Orthorhombic TaW5Li4 from first principles

TaW5Li4 was modelled from Ta3Cu2 (I4/mmm) by replacing Cu by Li, then replacing 83.3% of the Ta by W in an ordered pattern.

Method
Structure relaxed by r2SCAN in a DFT program. Relaxed separately: PBEsol, the machine-learned potential MACE-MPA-0 and r2SCAN+D3(BJ).

Computing times, on virtual CPUs of a shared AMD EPYC server
Method | k-points | One run
r2SCAN | 7×7×7 | 78 s on 1 CPU
PBEsol | 7×7×7 | 35 s on 1 CPU
r2SCAN+D3(BJ) | 7×7×7 | 39 s on 1 CPU
MACE-MPA-0 | n/a | under 1 s on 1 CPU
One run is the wall time to compute the 10-atom cell from scratch, at fixed geometry with those k-points, plus any analysis of its bands, orbitals and charges, which differs between methods.

A machine-learned potential finds that this structure, once disturbed, distorts and gains at least 68 meV per atom. The density of states is a broadened average over interpolated bands, and can be 20% or more from the value at the Fermi level itself.

Structure
The crystal is orthorhombic (Cmmm). Its primitive cell in fractional coordinates:
a, b, c = 4.507, 4.512, 8.176 Å; α, β, γ = 106.02°, 90°, 90°
Li 0 0.2011 0.4022
Li 0.5 0.7006 0.4011
Li 0.5 0.2994 0.5989
Li 0 0.7989 0.5978
W 0 0 0
W 0 0.4074 0.8148
W 0.5 0.9073 0.8146
W 0.5 0.0927 0.1854
W 0 0.5926 0.1852
Ta 0.5 0.5 0

Properties
Property | r2SCAN | PBEsol | MACE-MPA-0 | r2SCAN+D3(BJ)
Formation energy (eV/atom) | 0.609 | 0.567 | 0.497 | 0.615
Volume per atom (Å³) | 15.98 | 15.67 | 15.96 | 15.46
Bulk modulus (GPa) | n/a | 74 | n/a | n/a
Density of states within 0.4 eV of E_F (states/eV per atom) | 0.87 | 0.88 | n/a | 0.83
Shear modulus (GPa) | n/a | 36 | n/a | n/a
Debye temperature from elasticity (K) | n/a | 229 | n/a | n/a

It has no band gap in r2SCAN, and the states at the Fermi level are mainly W d.

Stability
At 0 K, r2SCAN finds it unstable, with imaginary vibration at the zone centre (down to 76i cm⁻¹). In r2SCAN it is unstable against its elements.